GaAlNSb (Cc)

GaAlNSb was modelled from GaAlNP (Cc; itself made from GaN by substitution) by replacing P by Sb.

Method
The geometry is from r2SCAN (VASP, 520 eV cutoff) under symmetry constraints. Single-point runs followed with G0W0@HSE06 (VASP).

Computing times, on virtual CPUs of a shared Intel Xeon server
Method | k-points | One run
r2SCAN (VASP) | 6×6×6 | 7.1 min on 1 CPU
mBJ (VASP) | 6×6×6 | 5.4 min on 1 CPU
TM (VASP) | 6×6×6 | 4.7 min on 2 CPUs
DD-RSH-CAM (VASP) | 4×4×3 | 7.2 min on 16 CPUs
HSE06 (VASP) | 3×3×3 | 4.8 min on 16 CPUs
G0W0@HSE06 (VASP) | 3×3×3 | 33 min on 16 CPUs
evGW0@r2SCAN (VASP) | 3×3×3 | 18 min on 16 CPUs
One run is the wall time to compute the 8-atom cell from scratch, at fixed geometry with those k-points, plus any analysis of its bands, orbitals and charges, which differs between methods. One run of DD-RSH-CAM (VASP) leaves out the run for its permittivity. Semilocal runs correct the energies, forces and stresses of HSE06 (VASP) for a coarse k-mesh, and a single run's time leaves them out.

The G0W0@HSE06 gap is rough, as its basis and k-mesh aren't fully converged. Spin-orbit coupling is left out of the gap, though the crystal holds Sb. A mobility here is the drift mobility that phonons alone allow, with no impurities, defects or alloy disorder; a Hall mobility can be 0.6 to 2 times that. It is from the Boltzmann equation at the r2SCAN geometry, with bands fitted to a separate HSE06 run and spin–orbit coupling added. The phonons and couplings are PBEsol's, as the program for them takes no meta-GGA. The phonons are adjusted to match the speeds of sound and zone-centre vibrations of r2SCAN (VASP), and PBEsol's permittivity is lowered by a rule tuned to measured ones. In tests with r2SCAN the mobility was 0.7 to 1.2 times the highest measured one for the purest crystals (Si, Ge, GaAs and InP). Across 33 crystals this ratio was typically 1.3, as it was with PBEsol, and between 0.8 and 5 in four cases out of five. A change of under about 10% can be numerical.

Properties
Property | r2SCAN | G0W0@HSE06
Band gap (eV) | 0.73 | 1.37
Formation energy (eV/atom) | −0.359 | n/a
Volume per atom (Å³) | 17.97 | n/a
Electron mobility at 300 K (mean over directions), in cm²/(V s) | 4148 | n/a

In r2SCAN the gap is indirect; the conduction edge is mainly Ga s, Sb s and N s. The self-consistent evGW0@r2SCAN in the program VASP gives a band gap of 1.30 eV. Local-orbital vdW-DF in the program SIESTA disagrees on the band gap, giving 0.00 eV.

Stability
At 0 K, r2SCAN finds no imaginary vibration at the zone centre.

Structure
The crystal is monoclinic (Cc). Its primitive cell in extended XYZ format, in Å:
8
Lattice="3.7536 -3.7491 -0.0341 3.7536 3.7491 -0.0341 -3.8021 0 5.1426" pbc="T T T"
N 2.833 -1.002 1.25
N 0.932 1.002 3.821
Al -1.392 -2.386 5.106
Al 0.509 2.386 2.535
Sb 2.792 2.825 1.253
Sb 0.891 -2.825 3.825
Ga 1.3 -0.576 2.557
Ga 3.201 0.576 -0.015